Relaxed structures: Hf5Cd4Al

Biaxial strain was applied to Hf5Cd4Al in the (001) plane. Positive strain is tensile. The atoms and the rest of the lattice relaxed, so that the only stress is the imposed one.

Hf5Cd4Al (P4/mmm), relaxed in PBEsol:
{"group": "P4/mmm", "cell": {"a": 3.006, "c": 21.851}, "sites": [["Al", "1d", 0.5, 0.5, 0.5], ["Cd", "2h", 0.5, 0.5, 0.1018], ["Cd", "2h", 0.5, 0.5, 0.3052], ["Hf", "1a", 0, 0, 0], ["Hf", "2g", 0, 0, 0.2036], ["Hf", "2g", 0, 0, 0.4092]]}

Hf5Cd4Al (P4/mmm), relaxed in HISS:
{"group": "P4/mmm", "cell": {"a": 3.048, "c": 22.157}, "sites": [["Al", "1d", 0.5, 0.5, 0.5], ["Cd", "2h", 0.5, 0.5, 0.102], ["Cd", "2h", 0.5, 0.5, 0.3057], ["Hf", "1a", 0, 0, 0], ["Hf", "2g", 0, 0, 0.2048], ["Hf", "2g", 0, 0, 0.4109]]}

Hf5Cd4Al (P4/mmm), +0.5% biaxial strain in the (001) plane, relaxed in r2SCAN:
{"group": "P4/mmm", "cell": {"a": 3.046, "c": 21.937}, "sites": [["Al", "1d", 0.5, 0.5, 0.5], ["Cd", "2h", 0.5, 0.5, 0.1019], ["Cd", "2h", 0.5, 0.5, 0.3054], ["Hf", "1a", 0, 0, 0], ["Hf", "2g", 0, 0, 0.2041], ["Hf", "2g", 0, 0, 0.4098]]}

Hf5Cd4Al (P4/mmm), +0.5% biaxial strain in the (001) plane, relaxed in PBEsol:
{"group": "P4/mmm", "cell": {"a": 3.021, "c": 21.703}, "sites": [["Al", "1d", 0.5, 0.5, 0.5], ["Cd", "2h", 0.5, 0.5, 0.1018], ["Cd", "2h", 0.5, 0.5, 0.3051], ["Hf", "1a", 0, 0, 0], ["Hf", "2g", 0, 0, 0.2037], ["Hf", "2g", 0, 0, 0.409]]}

Hf5Cd4Al (P4/mmm), +0.5% biaxial strain in the (001) plane, relaxed in HISS:
{"group": "P4/mmm", "cell": {"a": 3.063, "c": 21.994}, "sites": [["Al", "1d", 0.5, 0.5, 0.5], ["Cd", "2h", 0.5, 0.5, 0.1018], ["Cd", "2h", 0.5, 0.5, 0.3053], ["Hf", "1a", 0, 0, 0], ["Hf", "2g", 0, 0, 0.2044], ["Hf", "2g", 0, 0, 0.4105]]}

Hf5Cd4Al (P4/mmm), +0.5% biaxial strain in the (001) plane, relaxed in HSE06:
{"group": "P4/mmm", "cell": {"a": 3.059, "c": 22.096}, "sites": [["Al", "1d", 0.5, 0.5, 0.5], ["Cd", "2h", 0.5, 0.5, 0.102], ["Cd", "2h", 0.5, 0.5, 0.3056], ["Hf", "1a", 0, 0, 0], ["Hf", "2g", 0, 0, 0.2045], ["Hf", "2g", 0, 0, 0.4105]]}

Hf5Cd4Al (P4/mmm), +1% biaxial strain in the (001) plane, relaxed in r2SCAN:
{"group": "P4/mmm", "cell": {"a": 3.061, "c": 21.788}, "sites": [["Al", "1d", 0.5, 0.5, 0.5], ["Cd", "2h", 0.5, 0.5, 0.1018], ["Cd", "2h", 0.5, 0.5, 0.3053], ["Hf", "1a", 0, 0, 0], ["Hf", "2g", 0, 0, 0.2041], ["Hf", "2g", 0, 0, 0.4096]]}

Hf5Cd4Al (P4/mmm), +1% biaxial strain in the (001) plane, relaxed in PBEsol:
{"group": "P4/mmm", "cell": {"a": 3.036, "c": 21.571}, "sites": [["Al", "1d", 0.5, 0.5, 0.5], ["Cd", "2h", 0.5, 0.5, 0.1017], ["Cd", "2h", 0.5, 0.5, 0.3049], ["Hf", "1a", 0, 0, 0], ["Hf", "2g", 0, 0, 0.2037], ["Hf", "2g", 0, 0, 0.4088]]}

Hf5Cd4Al (P4/mmm), +1% biaxial strain in the (001) plane, relaxed in HISS:
{"group": "P4/mmm", "cell": {"a": 3.078, "c": 21.812}, "sites": [["Al", "1d", 0.5, 0.5, 0.5], ["Cd", "2h", 0.5, 0.5, 0.1016], ["Cd", "2h", 0.5, 0.5, 0.305], ["Hf", "1a", 0, 0, 0], ["Hf", "2g", 0, 0, 0.2042], ["Hf", "2g", 0, 0, 0.4101]]}

Hf5Cd4Al (P4/mmm), +1% biaxial strain in the (001) plane, relaxed in HSE06:
{"group": "P4/mmm", "cell": {"a": 3.075, "c": 21.906}, "sites": [["Al", "1d", 0.5, 0.5, 0.5], ["Cd", "2h", 0.5, 0.5, 0.1017], ["Cd", "2h", 0.5, 0.5, 0.3052], ["Hf", "1a", 0, 0, 0], ["Hf", "2g", 0, 0, 0.2042], ["Hf", "2g", 0, 0, 0.4101]]}

Hf5Cd4Al (P4/mmm), +1.5% biaxial strain in the (001) plane, relaxed in r2SCAN:
{"group": "P4/mmm", "cell": {"a": 3.076, "c": 21.648}, "sites": [["Al", "1d", 0.5, 0.5, 0.5], ["Cd", "2h", 0.5, 0.5, 0.1018], ["Cd", "2h", 0.5, 0.5, 0.3051], ["Hf", "1a", 0, 0, 0], ["Hf", "2g", 0, 0, 0.2041], ["Hf", "2g", 0, 0, 0.4094]]}

Hf5Cd4Al (P4/mmm), +1.5% biaxial strain in the (001) plane, relaxed in PBEsol:
{"group": "P4/mmm", "cell": {"a": 3.051, "c": 21.44}, "sites": [["Al", "1d", 0.5, 0.5, 0.5], ["Cd", "2h", 0.5, 0.5, 0.1017], ["Cd", "2h", 0.5, 0.5, 0.3048], ["Hf", "1a", 0, 0, 0], ["Hf", "2g", 0, 0, 0.2037], ["Hf", "2g", 0, 0, 0.4087]]}

Hf5Cd4Al (P4/mmm), +1.5% biaxial strain in the (001) plane, relaxed in HISS:
{"group": "P4/mmm", "cell": {"a": 3.094, "c": 21.635}, "sites": [["Al", "1d", 0.5, 0.5, 0.5], ["Cd", "2h", 0.5, 0.5, 0.1016], ["Cd", "2h", 0.5, 0.5, 0.3048], ["Hf", "1a", 0, 0, 0], ["Hf", "2g", 0, 0, 0.2042], ["Hf", "2g", 0, 0, 0.4098]]}

Hf5Cd4Al (P4/mmm), +1.5% biaxial strain in the (001) plane, relaxed in HSE06:
{"group": "P4/mmm", "cell": {"a": 3.09, "c": 21.741}, "sites": [["Al", "1d", 0.5, 0.5, 0.5], ["Cd", "2h", 0.5, 0.5, 0.1016], ["Cd", "2h", 0.5, 0.5, 0.305], ["Hf", "1a", 0, 0, 0], ["Hf", "2g", 0, 0, 0.2042], ["Hf", "2g", 0, 0, 0.4099]]}

Hf5Cd4Al (P4/mmm), +1.5% biaxial strain in the (001) plane, other dimensions held, relaxed in r2SCAN:
{"group": "P4/mmm", "cell": {"a": 3.076, "c": 22.1}, "sites": [["Al", "1d", 0.5, 0.5, 0.5], ["Cd", "2h", 0.5, 0.5, 0.1019], ["Cd", "2h", 0.5, 0.5, 0.3054], ["Hf", "1a", 0, 0, 0], ["Hf", "2g", 0, 0, 0.2042], ["Hf", "2g", 0, 0, 0.41]]}

Hf5Cd4Al (P4/mmm), +1.5% biaxial strain in the (001) plane, other dimensions held, relaxed in PBEsol:
{"group": "P4/mmm", "cell": {"a": 3.051, "c": 21.849}, "sites": [["Al", "1d", 0.5, 0.5, 0.5], ["Cd", "2h", 0.5, 0.5, 0.1017], ["Cd", "2h", 0.5, 0.5, 0.305], ["Hf", "1a", 0, 0, 0], ["Hf", "2g", 0, 0, 0.2037], ["Hf", "2g", 0, 0, 0.4091]]}

Hf5Cd4Al (P4/mmm), +1.5% biaxial strain in the (001) plane, other dimensions held, relaxed in HISS:
{"group": "P4/mmm", "cell": {"a": 3.094, "c": 22.158}, "sites": [["Al", "1d", 0.5, 0.5, 0.5], ["Cd", "2h", 0.5, 0.5, 0.1017], ["Cd", "2h", 0.5, 0.5, 0.3052], ["Hf", "1a", 0, 0, 0], ["Hf", "2g", 0, 0, 0.2044], ["Hf", "2g", 0, 0, 0.4107]]}

Hf5Cd4Al (P4/mmm), +1.5% biaxial strain in the (001) plane, other dimensions held, relaxed in HSE06:
{"group": "P4/mmm", "cell": {"a": 3.09, "c": 22.269}, "sites": [["Al", "1d", 0.5, 0.5, 0.5], ["Cd", "2h", 0.5, 0.5, 0.1019], ["Cd", "2h", 0.5, 0.5, 0.3055], ["Hf", "1a", 0, 0, 0], ["Hf", "2g", 0, 0, 0.2046], ["Hf", "2g", 0, 0, 0.4108]]}
